Relaxed structures: MgCr2O4

One point defect at a time was put into MgCr2O4: O vacancy (next to 4 Cr); O vacancy (next to 3 Cr and 2 Mg). The perfect cell has 42 atoms. Its lattice was held, and the atoms relaxed.

MgCr2O4 (Cmcm), spin-polarized, not the ground state, relaxed in HSE06:
{"group": "Cmcm", "cell": {"a": 2.869, "b": 9.476, "c": 9.651}, "sites": [["Cr", "8f", 0, 0.3666, 0.0717], ["Mg", "4c", 0, 0.1104, 0.25], ["O", "4a", 0, 0, 0], ["O", "4c", 0, 0.4617, 0.25], ["O", "8f", 0, 0.2693, 0.613]]}

A neutral O vacancy (next to 4 Cr) in MgCr2O4 (Cmcm), 42-atom cell, spin-polarized, not the ground state, relaxed in HSE06:
{"group": "C2/m", "cell": {"a": 9.476, "b": 8.606, "c": 9.651, "beta": 90.0}, "sites": [["Cr", "4i", 0.1328, 0.5, 0.5712], ["Cr", "4i", 0.1343, 0.5, 0.9282], ["Cr", "8j", 0.1322, 0.166, 0.9288], ["Cr", "8j", 0.1334, "1/6", 0.5722], ["Mg", "4i", 0.1119, 0, 0.2545], ["Mg", "8j", 0.1106, 0.333, 0.2479], ["O", "2c", 0, 0, 0.5], ["O", "4g", 0, 0.3331, 0], ["O", "4h", 0, 0.333, 0.5], ["O", "4i", 0.0381, 0.5, 0.7502], ["O", "4i", 0.2306, 0.5, 0.3866], ["O", "4i", 0.2327, 0.5, 0.1121], ["O", "8j", 0.0375, 0.1658, 0.7504], ["O", "8j", 0.2295, 0.1658, 0.113], ["O", "8j", 0.2309, 0.1663, 0.3874]]}

A neutral O vacancy (next to 4 Cr) in MgCr2O4 (Cmcm), 42-atom cell, spin-polarized, not the ground state, relaxed in PBEsol:
{"group": "C2/m", "cell": {"a": 9.449, "b": 8.614, "c": 9.619, "beta": 90.0}, "sites": [["Cr", "4i", 0.1331, 0.5, 0.5719], ["Cr", "4i", 0.1346, 0.5, 0.9279], ["Cr", "8j", 0.132, 0.1659, 0.9284], ["Cr", "8j", 0.1338, 0.1666, 0.5729], ["Mg", "4i", 0.1132, 0, 0.2541], ["Mg", "8j", 0.1115, 0.3328, 0.248], ["O", "2c", 0, 0, 0.5], ["O", "4g", 0, 0.333, 0], ["O", "4h", 0, 0.3329, 0.5], ["O", "4i", 0.038, 0.5, 0.7504], ["O", "4i", 0.231, 0.5, 0.3865], ["O", "4i", 0.2343, 0.5, 0.1121], ["O", "8j", 0.0376, 0.1655, 0.7507], ["O", "8j", 0.2294, 0.1651, 0.1129], ["O", "8j", 0.2314, 0.1664, 0.3872]]}

A neutral O vacancy (next to 4 Cr) in MgCr2O4 (Cmcm), 42-atom cell, spin-polarized, not the ground state, relaxed in r2SCAN:
{"group": "C2/m", "cell": {"a": 9.497, "b": 8.623, "c": 9.666, "beta": 90.0}, "sites": [["Cr", "4i", 0.1327, 0.5, 0.5715], ["Cr", "4i", 0.1344, 0.5, 0.9278], ["Cr", "8j", 0.1319, 0.1658, 0.9287], ["Cr", "8j", 0.1334, 0.1667, 0.5726], ["Mg", "4i", 0.1129, 0, 0.2553], ["Mg", "8j", 0.1113, 0.333, 0.2477], ["O", "2c", 0, 0, 0.5], ["O", "4g", 0, 0.333, 0], ["O", "4h", 0, 0.3329, 0.5], ["O", "4i", 0.0375, 0.5, 0.7502], ["O", "4i", 0.2303, 0.5, 0.3859], ["O", "4i", 0.2327, 0.5, 0.1127], ["O", "8j", 0.0369, 0.1657, 0.7505], ["O", "8j", 0.229, 0.1656, 0.1136], ["O", "8j", 0.2306, 0.1663, 0.3868]]}

A neutral O vacancy (next to 4 Cr) in MgCr2O4 (Cmcm), 42-atom cell, spin-polarized, not the ground state, relaxed in r2SCAN+rVV10:
{"group": "C2/m", "cell": {"a": 9.471, "b": 8.6, "c": 9.639, "beta": 90.0}, "sites": [["Cr", "4i", 0.1327, 0.5, 0.5715], ["Cr", "4i", 0.1343, 0.5, 0.9277], ["Cr", "8j", 0.1317, 0.1655, 0.9288], ["Cr", "8j", 0.1334, 0.1667, 0.5727], ["Mg", "4i", 0.1133, 0, 0.2552], ["Mg", "8j", 0.1119, 0.333, 0.2477], ["O", "2c", 0, 0, 0.5], ["O", "4g", 0, 0.3331, 0], ["O", "4h", 0, 0.3329, 0.5], ["O", "4i", 0.0374, 0.5, 0.7501], ["O", "4i", 0.2301, 0.5, 0.3856], ["O", "4i", 0.2324, 0.5, 0.1129], ["O", "8j", 0.0368, 0.1657, 0.7506], ["O", "8j", 0.2289, 0.1657, 0.1139], ["O", "8j", 0.2304, 0.1663, 0.3865]]}

A neutral O vacancy (next to 3 Cr and 2 Mg) in MgCr2O4 (Cmcm), 42-atom cell, spin-polarized, not the ground state, relaxed in HSE06:
41
Lattice="4.3032 -4.7382 0 -4.3032 -4.7382 0 0 0 -9.6508" pbc="T T T"
O 1.434 -4.711 -9.584
Cr -2.869 -5.994 -8.975
Cr 0.003 -6.016 -8.951
Cr 2.866 -6.016 -8.951
O -1.447 -7.286 -8.571
O 1.434 -7.3 -8.567
O 0.012 -2.547 -8.571
Mg 1.434 -3.711 -7.368
O -2.869 -5.106 -7.267
O -0.002 -5.107 -7.238
O 2.871 -5.107 -7.238
Mg 0.001 -8.449 -7.107
Mg -1.436 -3.711 -7.107
O -1.431 -7.298 -5.915
O 1.434 -7.289 -5.911
O -0.003 -2.56 -5.915
Cr -2.869 -6.04 -5.536
Cr -0.009 -5.996 -5.505
Cr 2.877 -5.996 -5.505
O -4.281 -4.737 -4.891
O -1.456 -4.737 -4.891
O 1.434 -4.768 -4.763
Cr -2.869 -3.495 -4.143
Cr 0.042 -3.446 -4.142
Cr 2.826 -3.446 -4.142
O -0.009 -6.919 -3.732
O -1.425 -2.181 -3.732
Mg 1.434 -5.76 -2.598
O -2.869 -4.403 -2.431
O 0.025 -4.351 -2.412
O 2.844 -4.351 -2.412
Mg -1.38 -5.729 -2.23
Mg -0.054 -0.991 -2.23
O -0.003 -6.927 -1.085
O -1.431 -2.189 -1.085
O 1.434 -2.184 -1.145
Cr -2.869 -3.464 -0.704
Cr 0.007 -3.478 -0.695
Cr 2.862 -3.478 -0.695
O -1.429 -4.77 -0.083
O -0.005 -0.031 -0.083

A neutral O vacancy (next to 3 Cr and 2 Mg) in MgCr2O4 (Cmcm), 42-atom cell, spin-polarized, not the ground state, relaxed in PBEsol:
41
Lattice="4.307 -4.7245 0 -4.307 -4.7245 0 0 0 -9.6186" pbc="T T T"
O 1.436 -4.694 -9.538
Cr -2.871 -5.985 -8.936
Cr 0.005 -6.01 -8.913
Cr 2.866 -6.01 -8.913
O -1.447 -7.264 -8.537
O 1.436 -7.283 -8.536
O 0.011 -2.539 -8.537
Mg 1.436 -3.701 -7.368
O -2.871 -5.093 -7.251
O -0.003 -5.093 -7.215
O 2.874 -5.093 -7.215
Mg 0.002 -8.42 -7.054
Mg -1.438 -3.696 -7.054
O -1.433 -7.268 -5.885
O 1.436 -7.251 -5.889
O -0.002 -2.544 -5.885
Cr -2.871 -6.029 -5.525
Cr -0.011 -5.97 -5.488
Cr 2.882 -5.97 -5.488
O -4.283 -4.704 -4.912
O -1.46 -4.704 -4.912
O 1.436 -4.739 -4.724
Cr -2.871 -3.474 -4.122
Cr 0.042 -3.426 -4.122
Cr 2.829 -3.426 -4.122
O -0.016 -6.9 -3.715
O -1.42 -2.175 -3.715
Mg 1.436 -5.749 -2.59
O -2.871 -4.392 -2.433
O 0.022 -4.335 -2.411
O 2.849 -4.335 -2.411
Mg -1.385 -5.723 -2.211
Mg -0.051 -0.998 -2.211
O 0.002 -6.918 -1.08
O -1.437 -2.194 -1.08
O 1.436 -2.19 -1.143
Cr -2.871 -3.46 -0.707
Cr 0.004 -3.47 -0.697
Cr 2.867 -3.47 -0.697
O -1.429 -4.775 -0.108
O -0.007 -0.051 -0.108

A neutral O vacancy (next to 3 Cr and 2 Mg) in MgCr2O4 (Cmcm), 42-atom cell, spin-polarized, not the ground state, relaxed in r2SCAN:
41
Lattice="4.3114 -4.7484 0 -4.3114 -4.7484 0 0 0 -9.6657" pbc="T T T"
O 1.437 -4.721 -9.595
Cr -2.874 -6.009 -8.984
Cr 0.004 -6.033 -8.96
Cr 2.87 -6.033 -8.96
O -1.449 -7.306 -8.577
O 1.437 -7.323 -8.573
O 0.012 -2.557 -8.577
Mg 1.437 -3.716 -7.386
O -2.874 -5.112 -7.284
O -0.002 -5.114 -7.25
O 2.876 -5.114 -7.25
Mg 0.001 -8.464 -7.104
Mg -1.438 -3.715 -7.104
O -1.434 -7.316 -5.928
O 1.437 -7.303 -5.924
O -0.003 -2.567 -5.928
Cr -2.874 -6.054 -5.549
Cr -0.009 -6.005 -5.516
Cr 2.884 -6.005 -5.516
O -4.289 -4.738 -4.915
O -1.459 -4.738 -4.915
O 1.437 -4.774 -4.765
Cr -2.874 -3.5 -4.146
Cr 0.044 -3.448 -4.145
Cr 2.83 -3.448 -4.145
O -0.012 -6.929 -3.731
O -1.425 -2.181 -3.731
Mg 1.437 -5.776 -2.607
O -2.874 -4.42 -2.438
O 0.025 -4.364 -2.418
O 2.85 -4.364 -2.418
Mg -1.381 -5.743 -2.215
Mg -0.056 -0.994 -2.215
O 1.437 -2.189 -1.155
O -0.001 -6.943 -1.091
O -1.436 -2.195 -1.091
Cr -2.874 -3.474 -0.707
Cr 0.006 -3.487 -0.699
Cr 2.868 -3.487 -0.699
O -1.431 -4.789 -0.097
O -0.006 -0.041 -0.097

A neutral O vacancy (next to 3 Cr and 2 Mg) in MgCr2O4 (Cmcm), 42-atom cell, spin-polarized, not the ground state, relaxed in r2SCAN+rVV10:
41
Lattice="4.2999 -4.7355 0 -4.2999 -4.7355 0 0 0 -9.6394" pbc="T T T"
O 1.433 -4.714 -9.586
Cr -2.867 -5.996 -8.958
Cr 0.004 -6.013 -8.937
Cr 2.862 -6.013 -8.937
O -1.443 -7.29 -8.55
O 0.009 -2.554 -8.55
O 1.433 -7.306 -8.544
O -2.867 -5.098 -7.26
Mg 1.433 -3.693 -7.324
O -0.002 -5.097 -7.231
O 2.869 -5.097 -7.231
Mg 0.002 -8.43 -7.111
Mg -1.436 -3.694 -7.111
O -1.432 -7.298 -5.916
O 1.433 -7.285 -5.911
O -0.001 -2.563 -5.916
Cr -2.867 -6.035 -5.528
Cr -0.009 -5.989 -5.502
Cr 2.876 -5.989 -5.502
O -4.28 -4.728 -4.886
O -1.453 -4.728 -4.886
O 1.433 -4.754 -4.771
Cr -2.867 -3.486 -4.132
Cr 0.045 -3.441 -4.134
Cr 2.821 -3.441 -4.134
O -0.014 -6.907 -3.716
O -1.419 -2.172 -3.716
Mg 1.433 -5.777 -2.553
O -2.867 -4.406 -2.429
O 0.025 -4.354 -2.413
O 2.842 -4.354 -2.413
Mg -1.379 -5.738 -2.24
Mg -0.055 -1.003 -2.24
O 1.433 -2.18 -1.156
O 0.003 -6.921 -1.093
O -1.436 -2.185 -1.093
Cr -2.867 -3.47 -0.703
Cr 0.006 -3.478 -0.698
Cr 2.861 -3.478 -0.698
O -1.427 -4.773 -0.086
O -0.006 -0.038 -0.086
